Crystal record: Lu6P3TeSe2 (C2/m)

This crystal was derived from Sc2AsSe (R-3m) by replacing 33.3% of the Se by Te in an ordered pattern, then replacing As by P, then replacing Sc by Lu.

Method
Structure relaxed by r2SCAN in a DFT program. Relaxed separately: PBEsol and the machine-learned potential PET-MAD-S 1.6.

Computing times, on virtual CPUs of a shared AMD EPYC server
Method | k-points | One run
r2SCAN | 6×6×5 | 1.8 min on 2 CPUs
PBEsol | 6×6×5 | 1.7 min on 1 CPU
r2SCAN+D3(BJ) | 6×6×5 | 54 s on 2 CPUs
HSE06 | 6×6×5 | 82 s on 12 CPUs
PET-MAD-S 1.6 | n/a | under 1 s on 1 CPU
One run is the wall time to compute the 12-atom cell from scratch, at fixed geometry with those k-points, plus any analysis of its bands, orbitals and charges, which differs between methods.

The formation energy's elemental references include orthorhombic P. The density of states is a broadened average over interpolated bands, and can be 20% or more from the value at the Fermi level itself.

Structure
The crystal is monoclinic (C2/m). Its primitive cell in extended XYZ format, in Å:
12
Lattice="-5.9326 -3.4252 -0.0006 5.932 -3.424 0.0003 1.978 1.142 6.6266" pbc="T T T"
Lu -1.978 -3.493 5.175
Lu 0.06 0.035 5.162
Lu 1.918 -3.39 5.175
Lu -4.014 -2.318 1.464
Lu 3.955 -2.214 1.452
Lu 0.06 -2.317 1.451
P 0 0 0
P 1.997 -3.459 0
P -1.998 -3.39 0
Te -1.977 -1.142 3.313
Se -0.003 -4.561 3.313
Se 1.981 -1.147 3.313

Properties
Property | r2SCAN | PBEsol | PET-MAD-S 1.6
Formation energy (eV/atom) | −1.815 | −1.631 | −1.822
Volume per atom (Å³) | 22.44 | 21.69 | 22.31
Bulk modulus (GPa) | n/a | 89 | 86
Density of states within 0.4 eV of E_F (states/eV per atom) | 0.30 | 0.31 | n/a
Shear modulus (GPa) | n/a | 58 | 50
Debye temperature from elasticity (K) | n/a | 298 | 280
Highest phonon at Γ (cm⁻¹) | 344 | 346 | 333

It has no band gap in r2SCAN, and the states at the Fermi level are mainly Lu d. It has none in HSE06 either.

Stability
At 0 K, r2SCAN finds no imaginary vibration at the zone centre.